Relaxed structures: Sr4Au2N

Films of Sr4Au2N with (100) faces were cut to different thicknesses. Each has the bulk's composition, and bare surfaces. Indices refer to the conventional cell of the ordered crystal (I4/mmm). The in-plane lattice was held at the bulk's, and all atoms relaxed.

Sr4Au2N (I4/mmm), relaxed in PBEsol:
{"group": "I4/mmm", "cell": {"a": 5.051, "c": 15.664}, "sites": [["Au", "4e", 0, 0, 0.3665], ["N", "2a", 0, 0, 0], ["Sr", "4c", 0, 0.5, 0], ["Sr", "4e", 0, 0, 0.1659]]}

The (100) surface of Sr4Au2N (I4/mmm), 5.1 Å film, relaxed in PBEsol:
14
Lattice="15.6637 0 0 0 5.051 0 0 0 15.5255" pbc="T T F"
Sr 0 0 6.294
Sr 7.832 0 6.342
Sr 5.271 2.526 6.784
N 7.832 2.526 6.821
Sr 10.393 2.526 6.784
Au 2.041 2.526 6.854
Au 13.623 2.526 6.854
N 0 0 8.704
Sr 2.561 0 8.741
Au 5.791 0 8.671
Au 9.873 0 8.671
Sr 13.103 0 8.741
Sr 0 2.526 9.184
Sr 7.832 2.526 9.232

The (100) surface of Sr4Au2N (I4/mmm), 5.1 Å film, relaxed in r2SCAN:
14
Lattice="15.823 0 0 0 5.1071 0 0 0 15.5255" pbc="T T F"
Sr 0 0 6.262
Sr 7.912 0 6.355
Au 2.077 2.554 6.826
Sr 5.334 2.554 6.771
N 7.912 2.554 6.83
Sr 10.489 2.554 6.771
Au 13.746 2.554 6.826
N 0 0 8.696
Au 5.834 0 8.699
Au 9.989 0 8.699
Sr 2.578 0 8.754
Sr 13.245 0 8.754
Sr 0 2.554 9.17
Sr 7.912 2.554 9.264

The (100) surface of Sr4Au2N (I4/mmm), 7.6 Å film, relaxed in PBEsol:
21
Lattice="15.6637 0 0 0 5.051 0 0 0 18.0511" pbc="T T F"
Sr 7.832 0 6.227
Sr 0 0 6.527
N 7.832 2.526 6.532
Sr 5.303 2.526 6.774
Sr 10.361 2.526 6.774
Au 2.107 2.526 6.863
Au 13.556 2.526 6.863
N 0 0 9.026
Sr 2.662 0 9.026
Au 5.781 0 9.026
Au 9.883 0 9.026
Sr 13.002 0 9.026
Sr 0 2.526 9.026
Sr 7.832 2.526 9.026
Au 2.107 2.526 11.189
Au 13.556 2.526 11.189
Sr 5.303 2.526 11.277
Sr 10.361 2.526 11.277
Sr 0 0 11.524
N 7.832 2.526 11.52
Sr 7.832 0 11.824

The (100) surface of Sr4Au2N (I4/mmm), 10.1 Å film, relaxed in PBEsol:
28
Lattice="15.6637 0 0 0 5.051 0 0 0 20.5766" pbc="T T F"
Sr 7.832 0 6.347
Sr 0 0 6.416
N 7.832 2.526 6.668
Au 2.092 2.526 6.817
Au 13.572 2.526 6.817
Sr 5.298 2.526 6.85
Sr 10.366 2.526 6.85
N 0 0 8.8
Sr 2.627 0 8.998
Au 5.761 0 8.995
Au 9.903 0 8.995
Sr 13.037 0 8.998
Sr 0 2.526 9.049
Sr 7.832 2.526 9.134
Sr 0 0 11.442
Sr 7.832 0 11.528
Au 2.071 2.526 11.581
Sr 5.205 2.526 11.579
Sr 10.459 2.526 11.579
Au 13.592 2.526 11.581
N 7.832 2.526 11.776
Sr 2.534 0 13.726
Sr 13.13 0 13.726
Au 5.74 0 13.76
Au 9.924 0 13.76
N 0 0 13.909
Sr 0 2.526 14.23
Sr 7.832 2.526 14.161

The (100) surface of Sr4Au2N (I4/mmm), 10.1 Å film, relaxed in r2SCAN:
28
Lattice="15.823 0 0 0 5.1071 0 0 0 20.5766" pbc="T T F"
Sr 7.912 0 6.32
Sr 0 0 6.369
N 7.912 2.554 6.644
Au 2.115 2.554 6.749
Au 13.708 2.554 6.749
Sr 5.363 2.554 6.792
Sr 10.46 2.554 6.792
N 0 0 8.781
Sr 2.655 0 8.977
Au 5.811 0 9.001
Au 10.012 0 9.001
Sr 13.168 0 8.977
Sr 0 2.554 9.013
Sr 7.912 2.554 9.131
Sr 0 0 11.446
Sr 7.912 0 11.564
Au 2.1 2.554 11.575
Sr 5.257 2.554 11.6
Sr 10.566 2.554 11.6
Au 13.723 2.554 11.575
N 7.912 2.554 11.795
Sr 2.549 0 13.785
Au 5.797 0 13.828
Au 10.026 0 13.828
Sr 13.275 0 13.785
N 0 0 13.933
Sr 7.912 2.554 14.207
Sr 0 2.554 14.257

The (100) surface of Sr4Au2N (I4/mmm), 12.6 Å film, relaxed in PBEsol:
35
Lattice="15.6637 0 0 0 5.051 0 0 0 23.1021" pbc="T T F"
Sr 7.832 0 6.221
Sr 0 0 6.505
N 7.832 2.526 6.554
Sr 5.291 2.526 6.776
Sr 10.373 2.526 6.776
Au 2.084 2.526 6.891
Au 13.579 2.526 6.891
N 0 0 8.92
Au 5.772 0 8.924
Au 9.891 0 8.924
Sr 7.832 2.526 9.046
Sr 2.635 0 9.058
Sr 13.029 0 9.058
Sr 0 2.526 9.121
Sr 0 0 11.551
Sr 7.832 0 11.551
Au 2.108 2.526 11.551
Sr 5.249 2.526 11.551
N 7.832 2.526 11.551
Sr 10.415 2.526 11.551
Au 13.556 2.526 11.551
Sr 2.635 0 14.044
Sr 13.029 0 14.044
Sr 0 2.526 13.981
Sr 7.832 2.526 14.056
N 0 0 14.182
Au 5.772 0 14.178
Au 9.891 0 14.178
Au 2.084 2.526 16.211
Au 13.579 2.526 16.211
Sr 5.291 2.526 16.326
Sr 10.373 2.526 16.326
N 7.832 2.526 16.549
Sr 0 0 16.598
Sr 7.832 0 16.882

The (100) surface of Sr4Au2N (I4/mmm), 12.6 Å film, relaxed in r2SCAN:
35
Lattice="15.823 0 0 0 5.1071 0 0 0 23.1021" pbc="T T F"
Sr 7.912 0 6.164
Sr 0 0 6.456
N 7.912 2.554 6.506
Sr 5.354 2.554 6.695
Sr 10.469 2.554 6.695
Au 2.105 2.554 6.83
Au 13.718 2.554 6.83
N 0 0 8.902
Au 5.821 0 8.895
Au 10.002 0 8.895
Sr 2.663 0 9.031
Sr 13.16 0 9.031
Sr 7.912 2.554 9.017
Sr 0 2.554 9.091
Sr 0 0 11.551
Sr 7.912 0 11.551
Au 2.132 2.554 11.551
Sr 5.304 2.554 11.551
N 7.912 2.554 11.551
Sr 10.519 2.554 11.551
Au 13.691 2.554 11.551
Sr 0 2.554 14.011
Sr 2.663 0 14.071
Sr 13.16 0 14.071
Sr 7.912 2.554 14.085
N 0 0 14.201
Au 5.821 0 14.207
Au 10.002 0 14.207
Au 2.105 2.554 16.272
Au 13.718 2.554 16.272
Sr 5.354 2.554 16.407
Sr 10.469 2.554 16.407
Sr 0 0 16.646
N 7.912 2.554 16.596
Sr 7.912 0 16.938
